Tetragonal Hf4Pd4TlInSb2 from first principles

Hf4Pd4TlInSb2 was derived from Hf2Pt2InSb (I-42d) by replacing 50% of the In by Al in an ordered pattern, then replacing Al by Tl, then replacing Pt by Pd.

Method
r2SCAN: meta-GGA DFT (VASP), gave the structure
HSE06: hybrid DFT (VASP), at the r2SCAN geometry
PBEsol: plane-wave DFT (VASP), relaxed for itself

Computing times, on virtual CPUs of a shared Intel Xeon server
Method | k-points | One run
r2SCAN (VASP) | 6×6×6 | not given
r2SCAN (GPAW) | 6×6×6 | 49 min on 8 CPUs
PBEsol (VASP) | 6×6×6 | not given
SCAN+rVV10 (VASP) | 6×6×6 | not given
r2SCAN+rVV10 (VASP) | 6×6×6 | not given
MN12-SX (VASP) | 3×3×3 | not given
HSE06 (VASP) | 3×3×3 | not given
One run is the wall time to compute the 12-atom cell from scratch, at fixed geometry with those k-points, plus any analysis of its bands, orbitals and charges, which differs between methods.

Spin-orbit coupling is left out of the properties listed below, though the crystal holds Sb and Tl.

Structure
The crystal is tetragonal (I-4). Its primitive cell in extended XYZ format, in Å:
12
Lattice="-3.1592 3.1592 6.3477 3.1592 -3.1592 6.3477 3.1592 3.1592 -6.3477" pbc="T T T"
Tl 0 3.159 3.174
In 0 0 0
Sb 3.159 0 3.174
Sb 0 0 6.348
Hf 0 3.159 6.275
Hf 0 3.159 0.073
Hf 0 0 9.588
Hf 0 0 3.107
Pd 1.6 1.514 4.777
Pd 4.673 1.559 1.571
Pd 1.559 1.645 -1.571
Pd -1.514 1.6 7.918

Properties
Method | Band gap (eV) | Formation energy (eV/atom) | Volume per atom (Å³) | Harmonic-mean hole mass (m_e)
r2SCAN | 0.44 | −0.684 | 21.12 | 0.46
HSE06 | 0.54 | n/a | n/a | n/a
PBEsol | 0.36 | −0.637 | 20.70 | 0.50

In r2SCAN the gap is direct; the valence edge is mainly Hf d and Pd p; the conduction edge is mainly Hf d and Pd d.

Stability
At 0 K, the machine-learned potential PET-OMat-S+D3(BJ) finds no imaginary vibration at the zone centre.